Crystal record: LaPdPb (P63mc)

This crystal was modelled from LaAgPb (P63mc) by replacing Ag by Pd.

Structure relaxed by PBEsol in our DFT code. Relaxed separately: the machine-learned potential PET-OMAD-S, r2SCAN (our DFT code) and optPBE-vdW (VASP).

Computing times, on virtual CPUs of a shared AMD EPYC server
Method | k-points | One run
PBEsol (our DFT code) | 9×9×5 | 40 s on 1 CPU
optPBE-vdW (VASP) | 9×9×5 | not given
r2SCAN (our DFT code) | 9×9×5 | 34 s on 1 CPU
PET-OMAD-S | n/a | under 1 s on 1 CPU
One run is the wall time to compute the 6-atom cell from scratch, at fixed geometry with those k-points, plus any analysis of its bands, orbitals and charges, which differs between methods.

A machine-learned potential finds that this structure, once disturbed, distorts and gains at least 20 meV per atom. optPBE-vdW is a nonlocal van der Waals functional whose exchange was fitted to molecular dimers. The density of states is a broadened average over interpolated bands, and can be 20% or more from the value at the Fermi level itself.

Property | Method and value
Formation energy (eV/atom) | PBEsol gives −0.704, PET-OMAD-S gives −0.766, r2SCAN gives −0.803, optPBE-vdW gives −0.704
Volume per atom (Å³) | PBEsol gives 24.45, PET-OMAD-S gives 25.02, r2SCAN gives 25.66, optPBE-vdW gives 26.11
Bulk modulus (GPa) | PET-OMAD-S gives 68
Density of states at E_F (states/eV per atom) | PBEsol gives 0.60, r2SCAN gives 0.58, optPBE-vdW gives 0.63
Highest phonon at Γ (cm⁻¹) | PBEsol gives 150, PET-OMAD-S gives 129, r2SCAN gives 145

It has no band gap in PBEsol, and the states at the Fermi level are mainly La d and Pb p.

At 0 K, PBEsol finds a vibration that is very soft or unstable.

data_LaPdPb
_symmetry_space_group_name_H-M 'P63mc'
_symmetry_Int_Tables_number 186
_cell_length_a 4.834
_cell_length_b 4.834
_cell_length_c 7.25
_cell_angle_alpha 90
_cell_angle_beta 90
_cell_angle_gamma 120
loop_
_atom_site_label
_atom_site_fract_x
_atom_site_fract_y
_atom_site_fract_z
Pd1 0.3333 0.6667 0.2391
La1 0 0 0.4941
Pb1 0.6667 0.3333 0.2465